Relaxed structures: Cd5ZnSTe5

In Cd5ZnSTe5, one Cd atom in 15 (site 4 of 5) was replaced by Cu or In. All runs used one cell of 36 atoms, in which the atoms and the lattice relaxed.

Cd5ZnSTe5 (P3m1), relaxed in r2SCAN+D3(BJ):
{"group": "P3m1", "cell": {"a": 4.467, "c": 22.086}, "sites": [["Cd", "1b", "1/3", "2/3", 0.0014], ["Cd", "1b", "1/3", "2/3", 0.6506], ["Cd", "1c", "2/3", "1/3", 0.1767], ["Cd", "1c", "2/3", "1/3", 0.5079], ["Cd", "1c", "2/3", "1/3", 0.8263], ["S", "1c", "2/3", "1/3", 0.6224], ["Te", "1b", "1/3", "2/3", 0.1285], ["Te", "1b", "1/3", "2/3", 0.4598], ["Te", "1b", "1/3", "2/3", 0.7785], ["Te", "1c", "2/3", "1/3", 0.3043], ["Te", "1c", "2/3", "1/3", 0.9534], ["Zn", "1b", "1/3", "2/3", 0.3401]]}

Cd5ZnSTe5 (P3m1), relaxed in HSEsol:
{"group": "P3m1", "cell": {"a": 4.446, "c": 21.937}, "sites": [["Cd", "1b", "1/3", "2/3", 0.0011], ["Cd", "1b", "1/3", "2/3", 0.651], ["Cd", "1c", "2/3", "1/3", 0.1761], ["Cd", "1c", "2/3", "1/3", 0.508], ["Cd", "1c", "2/3", "1/3", 0.8263], ["S", "1c", "2/3", "1/3", 0.6226], ["Te", "1b", "1/3", "2/3", 0.1284], ["Te", "1b", "1/3", "2/3", 0.4602], ["Te", "1b", "1/3", "2/3", 0.7791], ["Te", "1c", "2/3", "1/3", 0.3037], ["Te", "1c", "2/3", "1/3", 0.9537], ["Zn", "1b", "1/3", "2/3", 0.3399]]}

Cd5ZnSTe5 (P3m1), relaxed in HSE06:
{"group": "P3m1", "cell": {"a": 4.506, "c": 22.215}, "sites": [["Cd", "1b", "1/3", "2/3", 0.1737], ["Cd", "1b", "1/3", "2/3", 0.4922], ["Cd", "1b", "1/3", "2/3", 0.8241], ["Cd", "1c", "2/3", "1/3", 0.3487], ["Cd", "1c", "2/3", "1/3", 0.999], ["S", "1b", "1/3", "2/3", 0.3777], ["Te", "1b", "1/3", "2/3", 0.0463], ["Te", "1b", "1/3", "2/3", 0.6963], ["Te", "1c", "2/3", "1/3", 0.2208], ["Te", "1c", "2/3", "1/3", 0.5397], ["Te", "1c", "2/3", "1/3", 0.8716], ["Zn", "1c", "2/3", "1/3", 0.6599]]}

Cu substituting for Cd (site 4 of 5) in Cd5ZnSTe5 (P3m1), 1 in 15, spin-polarized, relaxed in r2SCAN:
{"group": "P31m", "cell": {"a": 7.719, "c": 22.16}, "sites": [["Cd", "1a", 0, 0, 0.9965], ["Cd", "2b", "1/3", "2/3", 0.0011], ["Cd", "2b", "1/3", "2/3", 0.3513], ["Cd", "3c", 0, 0.6634, 0.8226], ["Cd", "3c", 0, 0.6718, 0.487], ["Cd", "3c", 0, 0.6764, 0.177], ["Cu", "1a", 0, 0, 0.3523], ["S", "3c", 0, 0.6861, 0.374], ["Te", "1a", 0, 0, 0.2331], ["Te", "1a", 0, 0, 0.5412], ["Te", "1a", 0, 0, 0.87], ["Te", "2b", "1/3", "2/3", 0.2219], ["Te", "2b", "1/3", "2/3", 0.5371], ["Te", "2b", "1/3", "2/3", 0.8735], ["Te", "3c", 0, 0.6649, 0.6951], ["Te", "3c", 0, 0.6704, 0.049], ["Zn", "1a", 0, 0, 0.6598], ["Zn", "2b", "1/3", "2/3", 0.6567]]}

Cu substituting for Cd (site 4 of 5) in Cd5ZnSTe5 (P3m1), 1 in 15, spin-polarized, relaxed in PBEsol:
{"group": "P31m", "cell": {"a": 7.613, "c": 22.049}, "sites": [["Cd", "1a", 0, 0, 0.9963], ["Cd", "2b", "1/3", "2/3", 0.0005], ["Cd", "2b", "1/3", "2/3", 0.351], ["Cd", "3c", 0, 0.6637, 0.8223], ["Cd", "3c", 0, 0.671, 0.4861], ["Cd", "3c", 0, 0.6796, 0.1765], ["Cu", "1a", 0, 0, 0.3544], ["S", "3c", 0, 0.6892, 0.374], ["Te", "1a", 0, 0, 0.2345], ["Te", "1a", 0, 0, 0.5413], ["Te", "1a", 0, 0, 0.8703], ["Te", "2b", "1/3", "2/3", 0.2219], ["Te", "2b", "1/3", "2/3", 0.5378], ["Te", "2b", "1/3", "2/3", 0.8736], ["Te", "3c", 0, 0.6651, 0.6955], ["Te", "3c", 0, 0.67, 0.0491], ["Zn", "1a", 0, 0, 0.6598], ["Zn", "2b", "1/3", "2/3", 0.657]]}

Cu substituting for Cd (site 4 of 5) in Cd5ZnSTe5 (P3m1), 1 in 15, spin-polarized, relaxed in r2SCAN+D3(BJ):
{"group": "P31m", "cell": {"a": 7.66, "c": 22.071}, "sites": [["Cd", "1a", 0, 0, 0.9959], ["Cd", "2b", "1/3", "2/3", 0.001], ["Cd", "2b", "1/3", "2/3", 0.3515], ["Cd", "3c", 0, 0.6629, 0.8222], ["Cd", "3c", 0, 0.6719, 0.4867], ["Cd", "3c", 0, 0.6773, 0.1769], ["Cu", "1a", 0, 0, 0.353], ["S", "3c", 0, 0.6866, 0.3737], ["Te", "1a", 0, 0, 0.2338], ["Te", "1a", 0, 0, 0.5415], ["Te", "1a", 0, 0, 0.8697], ["Te", "2b", "1/3", "2/3", 0.2222], ["Te", "2b", "1/3", "2/3", 0.5372], ["Te", "2b", "1/3", "2/3", 0.8737], ["Te", "3c", 0, 0.6647, 0.6951], ["Te", "3c", 0, 0.6708, 0.0492], ["Zn", "1a", 0, 0, 0.66], ["Zn", "2b", "1/3", "2/3", 0.6566]]}

In substituting for Cd (site 4 of 5) in Cd5ZnSTe5 (P3m1), 1 in 15, spin-polarized, relaxed in r2SCAN:
{"group": "P31m", "cell": {"a": 7.828, "c": 22.158}, "sites": [["Cd", "1a", 0, 0, 0.9984], ["Cd", "2b", "1/3", "2/3", 0.3487], ["Cd", "2b", "1/3", "2/3", 0.9988], ["Cd", "3c", 0, 0.6639, 0.4928], ["Cd", "3c", 0, 0.6661, 0.1734], ["Cd", "3c", 0, 0.6667, 0.8237], ["In", "1a", 0, 0, 0.3545], ["S", "3c", 0, 0.6512, 0.378], ["Te", "1a", 0, 0, 0.2216], ["Te", "1a", 0, 0, 0.5382], ["Te", "1a", 0, 0, 0.8709], ["Te", "2b", "1/3", "2/3", 0.2201], ["Te", "2b", "1/3", "2/3", 0.5407], ["Te", "2b", "1/3", "2/3", 0.871], ["Te", "3c", 0, 0.6671, 0.0457], ["Te", "3c", 0, 0.6673, 0.6956], ["Zn", "1a", 0, 0, 0.6588], ["Zn", "2b", "1/3", "2/3", 0.6606]]}

In substituting for Cd (site 4 of 5) in Cd5ZnSTe5 (P3m1), 1 in 15, spin-polarized, relaxed in PBEsol:
{"group": "P31m", "cell": {"a": 7.751, "c": 21.933}, "sites": [["Cd", "1a", 0, 0, 0.9985], ["Cd", "2b", "1/3", "2/3", 0.3487], ["Cd", "2b", "1/3", "2/3", 0.9987], ["Cd", "3c", 0, 0.6636, 0.4928], ["Cd", "3c", 0, 0.6662, 0.1733], ["Cd", "3c", 0, 0.6669, 0.8237], ["In", "1a", 0, 0, 0.3549], ["S", "3c", 0, 0.6516, 0.3779], ["Te", "1a", 0, 0, 0.2212], ["Te", "1a", 0, 0, 0.5379], ["Te", "1a", 0, 0, 0.871], ["Te", "2b", "1/3", "2/3", 0.2201], ["Te", "2b", "1/3", "2/3", 0.5407], ["Te", "2b", "1/3", "2/3", 0.8709], ["Te", "3c", 0, 0.667, 0.0456], ["Te", "3c", 0, 0.6674, 0.6957], ["Zn", "1a", 0, 0, 0.6589], ["Zn", "2b", "1/3", "2/3", 0.661]]}

In substituting for Cd (site 4 of 5) in Cd5ZnSTe5 (P3m1), 1 in 15, spin-polarized, relaxed in r2SCAN+D3(BJ):
{"group": "P31m", "cell": {"a": 7.778, "c": 22.034}, "sites": [["Cd", "1a", 0, 0, 0.9981], ["Cd", "2b", "1/3", "2/3", 0.3485], ["Cd", "2b", "1/3", "2/3", 0.9988], ["Cd", "3c", 0, 0.6638, 0.4926], ["Cd", "3c", 0, 0.6666, 0.8235], ["Cd", "3c", 0, 0.667, 0.1735], ["In", "1a", 0, 0, 0.3556], ["S", "3c", 0, 0.6511, 0.3777], ["Te", "1a", 0, 0, 0.2226], ["Te", "1a", 0, 0, 0.5382], ["Te", "1a", 0, 0, 0.8708], ["Te", "2b", "1/3", "2/3", 0.2201], ["Te", "2b", "1/3", "2/3", 0.5407], ["Te", "2b", "1/3", "2/3", 0.8711], ["Te", "3c", 0, 0.6673, 0.6955], ["Te", "3c", 0, 0.6674, 0.0459], ["Zn", "1a", 0, 0, 0.6588], ["Zn", "2b", "1/3", "2/3", 0.6607]]}
